Relaxed structures: Pb6Cd4Se4TeS5

A uniaxial stress strained Pb6Cd4Se4TeS5 along [100]. Positive strain is tensile. Indices refer to the conventional cell of the ordered crystal (Pm). On the hexagonal axes of the simpler crystal in which S and Te aren't told apart, [100] is of the type <10-10>. The atoms and the rest of the lattice relaxed, so that the only stress is the imposed one.

Pb6Cd4Se4TeS5 (Pm), unstable to distortion according to a learned potential, relaxed in HSE06 (VASP):
{"group": "Pm", "cell": {"a": 7.307, "b": 4.159, "c": 17.262, "beta": 98.66}, "sites": [["Cd", "1a", 0.0978, 0, 0.3019], ["Cd", "1a", 0.5438, 0, 0.4919], ["Cd", "1b", 0.6222, 0.5, 0.3085], ["Cd", "1b", 0.986, 0.5, 0.4976], ["Pb", "1a", 0.2999, 0, 0.9029], ["Pb", "1a", 0.7005, 0, 0.1044], ["Pb", "1a", 0.8944, 0, 0.6866], ["Pb", "1b", 0.2064, 0.5, 0.1066], ["Pb", "1b", 0.3815, 0.5, 0.683], ["Pb", "1b", 0.7964, 0.5, 0.9028], ["S", "1a", 0.0004, 0, 0.0067], ["S", "1a", 0.1701, 0, 0.5903], ["S", "1a", 0.8014, 0, 0.3988], ["S", "1b", 0.5011, 0.5, 0.0055], ["S", "1b", 0.6964, 0.5, 0.5796], ["Se", "1a", 0.4148, 0, 0.2178], ["Se", "1a", 0.5869, 0, 0.7976], ["Se", "1b", 0.0954, 0.5, 0.7941], ["Se", "1b", 0.9085, 0.5, 0.2161], ["Te", "1b", 0.2959, 0.5, 0.4073]]}

Pb6Cd4Se4TeS5 (Pm), -1.5% uniaxial strain along [100], relaxed in HSE06 (VASP):
{"group": "Pm", "cell": {"a": 7.193, "b": 4.183, "c": 17.279, "beta": 98.06}, "sites": [["Cd", "1a", 0.083, 0, 0.305], ["Cd", "1a", 0.5242, 0, 0.499], ["Cd", "1b", 0.6198, 0.5, 0.3116], ["Cd", "1b", 0.9867, 0.5, 0.4974], ["Pb", "1a", 0.3008, 0, 0.9037], ["Pb", "1a", 0.6963, 0, 0.1052], ["Pb", "1a", 0.9014, 0, 0.6867], ["Pb", "1b", 0.2064, 0.5, 0.1082], ["Pb", "1b", 0.3912, 0.5, 0.684], ["Pb", "1b", 0.8006, 0.5, 0.9034], ["S", "1a", 0.0013, 0, 0.0033], ["S", "1a", 0.1897, 0, 0.5851], ["S", "1a", 0.799, 0, 0.4009], ["S", "1b", 0.4992, 0.5, 0.0048], ["S", "1b", 0.7003, 0.5, 0.5799], ["Se", "1a", 0.4071, 0, 0.2151], ["Se", "1a", 0.5961, 0, 0.7944], ["Se", "1b", 0.0994, 0.5, 0.793], ["Se", "1b", 0.8997, 0.5, 0.2161], ["Te", "1b", 0.2978, 0.5, 0.4032]]}

Pb6Cd4Se4TeS5 (Pm), -1.5% uniaxial strain along [100], relaxed in PBEsol (VASP):
{"group": "Pm", "cell": {"a": 7.065, "b": 4.154, "c": 17.119, "beta": 98.2}, "sites": [["Cd", "1a", 0.0829, 0, 0.3052], ["Cd", "1a", 0.5195, 0, 0.5005], ["Cd", "1b", 0.6187, 0.5, 0.3119], ["Cd", "1b", 0.9854, 0.5, 0.4962], ["Pb", "1a", 0.301, 0, 0.9035], ["Pb", "1a", 0.697, 0, 0.1055], ["Pb", "1a", 0.9004, 0, 0.6856], ["Pb", "1b", 0.2064, 0.5, 0.1087], ["Pb", "1b", 0.3918, 0.5, 0.683], ["Pb", "1b", 0.801, 0.5, 0.9035], ["S", "1a", 0.0006, 0, 0.0039], ["S", "1a", 0.1934, 0, 0.5827], ["S", "1a", 0.8001, 0, 0.402], ["S", "1b", 0.4985, 0.5, 0.0045], ["S", "1b", 0.701, 0.5, 0.5804], ["Se", "1a", 0.406, 0, 0.2168], ["Se", "1a", 0.5984, 0, 0.7937], ["Se", "1b", 0.1004, 0.5, 0.7931], ["Se", "1b", 0.8985, 0.5, 0.2163], ["Te", "1b", 0.2991, 0.5, 0.4029]]}

Pb6Cd4Se4TeS5 (Pm), -1.5% uniaxial strain along [100], relaxed in r2SCAN (VASP):
{"group": "Pm", "cell": {"a": 7.164, "b": 4.194, "c": 17.335, "beta": 98.07}, "sites": [["Cd", "1a", 0.0826, 0, 0.3052], ["Cd", "1a", 0.5212, 0, 0.4999], ["Cd", "1b", 0.619, 0.5, 0.3118], ["Cd", "1b", 0.9862, 0.5, 0.4965], ["Pb", "1a", 0.3007, 0, 0.9036], ["Pb", "1a", 0.697, 0, 0.1054], ["Pb", "1a", 0.9008, 0, 0.6864], ["Pb", "1b", 0.2065, 0.5, 0.1085], ["Pb", "1b", 0.3917, 0.5, 0.6837], ["Pb", "1b", 0.8007, 0.5, 0.9033], ["S", "1a", 0.0003, 0, 0.0034], ["S", "1a", 0.1928, 0, 0.5841], ["S", "1a", 0.7999, 0, 0.4016], ["S", "1b", 0.4985, 0.5, 0.0047], ["S", "1b", 0.7015, 0.5, 0.58], ["Se", "1a", 0.4056, 0, 0.2155], ["Se", "1a", 0.5978, 0, 0.7942], ["Se", "1b", 0.1002, 0.5, 0.793], ["Se", "1b", 0.8982, 0.5, 0.2164], ["Te", "1b", 0.2988, 0.5, 0.4029]]}

Pb6Cd4Se4TeS5 (Pm), -3% uniaxial strain along [100], relaxed in HSE06 (VASP):
{"group": "Pm", "cell": {"a": 7.083, "b": 4.204, "c": 17.37, "beta": 98.07}, "sites": [["Cd", "1a", 0.0814, 0, 0.305], ["Cd", "1a", 0.5198, 0, 0.5004], ["Cd", "1b", 0.6198, 0.5, 0.3125], ["Cd", "1b", 0.9874, 0.5, 0.4972], ["Pb", "1a", 0.3006, 0, 0.9038], ["Pb", "1a", 0.6956, 0, 0.1052], ["Pb", "1a", 0.903, 0, 0.6868], ["Pb", "1b", 0.2055, 0.5, 0.1086], ["Pb", "1b", 0.3944, 0.5, 0.6844], ["Pb", "1b", 0.8008, 0.5, 0.9036], ["S", "1a", 0.0004, 0, 0.0028], ["S", "1a", 0.1968, 0, 0.5844], ["S", "1a", 0.7972, 0, 0.4011], ["S", "1b", 0.4983, 0.5, 0.0046], ["S", "1b", 0.7032, 0.5, 0.5799], ["Se", "1a", 0.4033, 0, 0.2147], ["Se", "1a", 0.5989, 0, 0.7941], ["Se", "1b", 0.1009, 0.5, 0.7927], ["Se", "1b", 0.8962, 0.5, 0.2158], ["Te", "1b", 0.2965, 0.5, 0.4024]]}

Pb6Cd4Se4TeS5 (Pm), -3% uniaxial strain along [100], relaxed in PBEsol (VASP):
{"group": "Pm", "cell": {"a": 6.958, "b": 4.173, "c": 17.229, "beta": 98.41}, "sites": [["Cd", "1a", 0.0817, 0, 0.3052], ["Cd", "1a", 0.5184, 0, 0.5008], ["Cd", "1b", 0.6182, 0.5, 0.3122], ["Cd", "1b", 0.986, 0.5, 0.4961], ["Pb", "1a", 0.3007, 0, 0.9036], ["Pb", "1a", 0.6963, 0, 0.1054], ["Pb", "1a", 0.9018, 0, 0.6857], ["Pb", "1b", 0.2054, 0.5, 0.1088], ["Pb", "1b", 0.3943, 0.5, 0.6832], ["Pb", "1b", 0.801, 0.5, 0.9036], ["S", "1a", 0.197, 0, 0.5826], ["S", "1a", 0.7988, 0, 0.402], ["S", "1a", 0, 0, 0.0039], ["S", "1b", 0.4978, 0.5, 0.0044], ["S", "1b", 0.7029, 0.5, 0.5803], ["Se", "1a", 0.4038, 0, 0.2168], ["Se", "1a", 0.5999, 0, 0.7938], ["Se", "1b", 0.1016, 0.5, 0.7929], ["Se", "1b", 0.8964, 0.5, 0.2161], ["Te", "1b", 0.2979, 0.5, 0.4026]]}

Pb6Cd4Se4TeS5 (Pm), -3% uniaxial strain along [100], relaxed in r2SCAN (VASP):
{"group": "Pm", "cell": {"a": 7.055, "b": 4.215, "c": 17.432, "beta": 98.18}, "sites": [["Cd", "1a", 0.0814, 0, 0.3051], ["Cd", "1a", 0.519, 0, 0.5006], ["Cd", "1b", 0.6184, 0.5, 0.3123], ["Cd", "1b", 0.9868, 0.5, 0.4963], ["Pb", "1a", 0.3004, 0, 0.9036], ["Pb", "1a", 0.6962, 0, 0.1053], ["Pb", "1a", 0.9023, 0, 0.6864], ["Pb", "1b", 0.2053, 0.5, 0.1087], ["Pb", "1b", 0.3946, 0.5, 0.6839], ["Pb", "1b", 0.8008, 0.5, 0.9035], ["S", "1a", 0.1979, 0, 0.5838], ["S", "1a", 0.7986, 0, 0.4017], ["S", "1a", 0.9995, 0, 0.0033], ["S", "1b", 0.4976, 0.5, 0.0045], ["S", "1b", 0.7041, 0.5, 0.5799], ["Se", "1a", 0.4025, 0, 0.2154], ["Se", "1a", 0.5999, 0, 0.7942], ["Se", "1b", 0.1015, 0.5, 0.7927], ["Se", "1b", 0.8954, 0.5, 0.2162], ["Te", "1b", 0.2977, 0.5, 0.4025]]}

Pb6Cd4Se4TeS5 (Pm), -4.5% uniaxial strain along [100], relaxed in HSE06 (VASP):
{"group": "Pm", "cell": {"a": 6.973, "b": 4.248, "c": 17.611, "beta": 97.4}, "sites": [["Cd", "1a", 0.0736, 0, 0.3056], ["Cd", "1a", 0.5273, 0, 0.5023], ["Cd", "1b", 0.0209, 0.5, 0.5101], ["Cd", "1b", 0.6365, 0.5, 0.3254], ["Pb", "1a", 0.2982, 0, 0.907], ["Pb", "1a", 0.6855, 0, 0.1076], ["Pb", "1a", 0.9097, 0, 0.6896], ["Pb", "1b", 0.1969, 0.5, 0.1104], ["Pb", "1b", 0.4092, 0.5, 0.6883], ["Pb", "1b", 0.7988, 0.5, 0.9047], ["S", "1a", 0.2152, 0, 0.5786], ["S", "1a", 0.7844, 0, 0.4005], ["S", "1a", 0.9897, 0, 0.9923], ["S", "1b", 0.4904, 0.5, 0.0048], ["S", "1b", 0.7127, 0.5, 0.5777], ["Se", "1a", 0.3844, 0, 0.2057], ["Se", "1a", 0.6025, 0, 0.7869], ["Se", "1b", 0.1044, 0.5, 0.7922], ["Se", "1b", 0.877, 0.5, 0.2155], ["Te", "1b", 0.2828, 0.5, 0.3949]]}

Pb6Cd4Se4TeS5 (Pm), -4.5% uniaxial strain along [100], relaxed in PBEsol (VASP):
{"group": "Pm", "cell": {"a": 6.851, "b": 4.194, "c": 17.339, "beta": 98.69}, "sites": [["Cd", "1a", 0.0807, 0, 0.3051], ["Cd", "1a", 0.5181, 0, 0.5009], ["Cd", "1b", 0.6178, 0.5, 0.3124], ["Cd", "1b", 0.9867, 0.5, 0.4962], ["Pb", "1a", 0.3006, 0, 0.9036], ["Pb", "1a", 0.6957, 0, 0.1053], ["Pb", "1a", 0.903, 0, 0.6859], ["Pb", "1b", 0.2044, 0.5, 0.1089], ["Pb", "1b", 0.3964, 0.5, 0.6833], ["Pb", "1b", 0.8012, 0.5, 0.9035], ["S", "1a", 0.1998, 0, 0.5826], ["S", "1a", 0.7979, 0, 0.402], ["S", "1a", 0.9994, 0, 0.0038], ["S", "1b", 0.4972, 0.5, 0.0044], ["S", "1b", 0.7045, 0.5, 0.5803], ["Se", "1a", 0.4019, 0, 0.2167], ["Se", "1a", 0.6009, 0, 0.7939], ["Se", "1b", 0.1026, 0.5, 0.7928], ["Se", "1b", 0.8943, 0.5, 0.216], ["Te", "1b", 0.297, 0.5, 0.4024]]}

Pb6Cd4Se4TeS5 (Pm), -4.5% uniaxial strain along [100], relaxed in r2SCAN (VASP):
{"group": "Pm", "cell": {"a": 6.946, "b": 4.238, "c": 17.534, "beta": 98.39}, "sites": [["Cd", "1a", 0.0805, 0, 0.305], ["Cd", "1a", 0.5189, 0, 0.5008], ["Cd", "1b", 0.6183, 0.5, 0.3129], ["Cd", "1b", 0.9882, 0.5, 0.4966], ["Pb", "1a", 0.3002, 0, 0.9037], ["Pb", "1a", 0.6953, 0, 0.1053], ["Pb", "1a", 0.9041, 0, 0.6866], ["Pb", "1b", 0.2038, 0.5, 0.1089], ["Pb", "1b", 0.3974, 0.5, 0.6842], ["Pb", "1b", 0.8005, 0.5, 0.9036], ["S", "1a", 0.2018, 0, 0.5836], ["S", "1a", 0.7973, 0, 0.4015], ["S", "1a", 0.9982, 0, 0.0028], ["S", "1b", 0.4966, 0.5, 0.0045], ["S", "1b", 0.7064, 0.5, 0.5799], ["Se", "1a", 0.3994, 0, 0.2151], ["Se", "1a", 0.6012, 0, 0.7941], ["Se", "1b", 0.1026, 0.5, 0.7926], ["Se", "1b", 0.8926, 0.5, 0.2161], ["Te", "1b", 0.2967, 0.5, 0.4022]]}

Pb6Cd4Se4TeS5 (Pm), -4.5% uniaxial strain along [100], other dimensions held, relaxed in HSE06 (VASP):
{"group": "Pm", "cell": {"a": 6.974, "b": 4.16, "c": 17.234, "beta": 98.25}, "sites": [["Cd", "1a", 0.0821, 0, 0.3049], ["Cd", "1a", 0.5181, 0, 0.5009], ["Cd", "1b", 0.6185, 0.5, 0.312], ["Cd", "1b", 0.9861, 0.5, 0.4964], ["Pb", "1a", 0.3005, 0, 0.9036], ["Pb", "1a", 0.696, 0, 0.105], ["Pb", "1a", 0.9024, 0, 0.6865], ["Pb", "1b", 0.205, 0.5, 0.1086], ["Pb", "1b", 0.3946, 0.5, 0.6838], ["Pb", "1b", 0.8009, 0.5, 0.9034], ["S", "1a", 0.001, 0, 0.0035], ["S", "1a", 0.1963, 0, 0.5836], ["S", "1a", 0.7988, 0, 0.4019], ["S", "1b", 0.4985, 0.5, 0.0045], ["S", "1b", 0.7026, 0.5, 0.5809], ["Se", "1a", 0.4042, 0, 0.2157], ["Se", "1a", 0.5989, 0, 0.794], ["Se", "1b", 0.101, 0.5, 0.793], ["Se", "1b", 0.8966, 0.5, 0.2156], ["Te", "1b", 0.2978, 0.5, 0.4025]]}

Pb6Cd4Se4TeS5 (Pm), -4.5% uniaxial strain along [100], other dimensions held, relaxed in PBEsol (VASP):
{"group": "Pm", "cell": {"a": 6.85, "b": 4.136, "c": 17.0, "beta": 97.75}, "sites": [["Cd", "1a", 0.0814, 0, 0.3048], ["Cd", "1a", 0.5178, 0, 0.501], ["Cd", "1b", 0.6185, 0.5, 0.3126], ["Cd", "1b", 0.9868, 0.5, 0.4962], ["Pb", "1a", 0.3003, 0, 0.9034], ["Pb", "1a", 0.6951, 0, 0.1051], ["Pb", "1a", 0.9025, 0, 0.6855], ["Pb", "1b", 0.2049, 0.5, 0.109], ["Pb", "1b", 0.3957, 0.5, 0.683], ["Pb", "1b", 0.8012, 0.5, 0.9037], ["S", "1a", 0.2, 0, 0.582], ["S", "1a", 0.7995, 0, 0.4024], ["S", "1a", 0.9992, 0, 0.0043], ["S", "1b", 0.4967, 0.5, 0.0042], ["S", "1b", 0.7041, 0.5, 0.5809], ["Se", "1a", 0.4016, 0, 0.2174], ["Se", "1a", 0.6007, 0, 0.7937], ["Se", "1b", 0.1019, 0.5, 0.793], ["Se", "1b", 0.8943, 0.5, 0.2154], ["Te", "1b", 0.298, 0.5, 0.4023]]}

Pb6Cd4Se4TeS5 (Pm), -4.5% uniaxial strain along [100], other dimensions held, relaxed in r2SCAN (VASP):
{"group": "Pm", "cell": {"a": 6.946, "b": 4.173, "c": 17.247, "beta": 97.92}, "sites": [["Cd", "1a", 0.0815, 0, 0.3049], ["Cd", "1a", 0.518, 0, 0.5008], ["Cd", "1b", 0.6179, 0.5, 0.3123], ["Cd", "1b", 0.9868, 0.5, 0.496], ["Pb", "1a", 0.3002, 0, 0.9033], ["Pb", "1a", 0.6955, 0, 0.1051], ["Pb", "1a", 0.9026, 0, 0.6861], ["Pb", "1b", 0.2049, 0.5, 0.1089], ["Pb", "1b", 0.3957, 0.5, 0.6836], ["Pb", "1b", 0.8011, 0.5, 0.9035], ["S", "1a", 0.1995, 0, 0.5831], ["S", "1a", 0.7992, 0, 0.4022], ["S", "1a", 0.9993, 0, 0.0039], ["S", "1b", 0.4971, 0.5, 0.0043], ["S", "1b", 0.7045, 0.5, 0.5807], ["Se", "1a", 0.4016, 0, 0.2163], ["Se", "1a", 0.6005, 0, 0.794], ["Se", "1b", 0.1018, 0.5, 0.7929], ["Se", "1b", 0.8943, 0.5, 0.2157], ["Te", "1b", 0.298, 0.5, 0.4024]]}
